Relaxed structures: GeBi2Te4

A uniaxial stress strained a sheet of GeBi2Te4 along a shortest lattice vector. Positive strain is tensile. The atoms and the rest of the lattice relaxed, so that the only stress is the imposed one.

A sheet of GeBi2Te4, relaxed in r2SCAN (VASP):
7
Lattice="4.3195 0 0 -2.1597 3.7408 0 0 0 24.2004" pbc="T T F"
Te 0 0 6.405
Ge 2.16 1.247 7.762
Te 0 2.494 10.023
Bi 0 0 11.796
Te 2.16 1.247 13.897
Bi 0 2.494 15.998
Te 0 0 17.748

A sheet of GeBi2Te4, -1% uniaxial strain along a shortest lattice vector, relaxed in r2SCAN (VASP):
7
Lattice="4.2767 0 0 -2.1383 3.7519 0 0 0 24.2004" pbc="T T F"
Te 2.138 3.718 6.392
Ge 2.138 1.218 7.755
Te 0 2.489 10.015
Bi 2.138 3.75 11.795
Te 2.138 1.264 13.901
Bi 0 2.53 16.007
Te 0 0.039 17.764

A sheet of GeBi2Te4, -1% uniaxial strain along a shortest lattice vector, relaxed in PBE (VASP):
7
Lattice="4.3011 0 0 -2.1506 3.773 0 0 0 24.2004" pbc="T T F"
Te 2.151 3.738 6.393
Ge 2.151 1.226 7.775
Te 0 2.502 9.99
Bi 2.151 3.77 11.788
Te 2.151 1.271 13.897
Bi 0 2.546 16.009
Te 0 0.04 17.778

A sheet of GeBi2Te4, +1% uniaxial strain along a shortest lattice vector, relaxed in r2SCAN (VASP):
7
Lattice="4.3631 0 0 -2.1815 3.7316 0 0 0 24.2004" pbc="T T F"
Te 0 0.032 6.431
Ge 2.182 1.274 7.781
Te 0 2.5 10.031
Bi 0 0.003 11.795
Te 2.182 1.231 13.888
Bi 0 2.46 15.981
Te 2.182 3.694 17.723

A sheet of GeBi2Te4, +1% uniaxial strain along a shortest lattice vector, relaxed in PBE (VASP):
7
Lattice="4.388 0 0 -2.194 3.7524 0 0 0 24.2004" pbc="T T F"
Te 0 0.034 6.426
Ge 2.194 1.282 7.796
Te 0 2.516 10.008
Bi 0 0.004 11.789
Te 2.194 1.238 13.886
Bi 0 2.471 15.984
Te 2.194 3.713 17.739

A sheet of GeBi2Te4, +2% uniaxial strain along a shortest lattice vector, relaxed in r2SCAN (VASP):
7
Lattice="4.4063 0 0 -2.2031 3.7214 0 0 0 24.2004" pbc="T T F"
Te 0 0.062 6.45
Ge 2.203 1.297 7.795
Te 0 2.508 10.04
Bi 0 0.008 11.795
Te 2.203 1.216 13.881
Bi 0 2.427 15.967
Te 2.203 3.647 17.702

A sheet of GeBi2Te4, +2% uniaxial strain along a shortest lattice vector, relaxed in PBE (VASP):
7
Lattice="4.4315 0 0 -2.2157 3.7433 0 0 0 24.2004" pbc="T T F"
Te 0 0.054 6.443
Ge 2.216 1.294 7.805
Te 0 2.525 10.017
Bi 0 0.011 11.791
Te 2.216 1.227 13.881
Bi 0 2.447 15.973
Te 2.216 3.673 17.719

A sheet of GeBi2Te4, +2% uniaxial strain along a shortest lattice vector, other dimensions held, relaxed in r2SCAN (VASP):
7
Lattice="4.4063 0 0 -2.2031 3.7411 0 0 0 24.2004" pbc="T T F"
Te 0 0.052 6.459
Ge 2.203 1.296 7.799
Te 0 2.514 10.046
Bi 0 0.004 11.796
Te 2.203 1.227 13.879
Bi 0 2.449 15.96
Te 2.203 3.682 17.69

A sheet of GeBi2Te4, +2% uniaxial strain along a shortest lattice vector, other dimensions held, relaxed in PBE (VASP):
7
Lattice="4.4315 0 0 -2.2157 3.7625 0 0 0 24.2004" pbc="T T F"
Te 0 0.042 6.457
Ge 2.216 1.29 7.815
Te 0 2.532 10.023
Bi 0 0.009 11.791
Te 2.216 1.238 13.876
Bi 0 2.47 15.963
Te 2.216 3.707 17.705
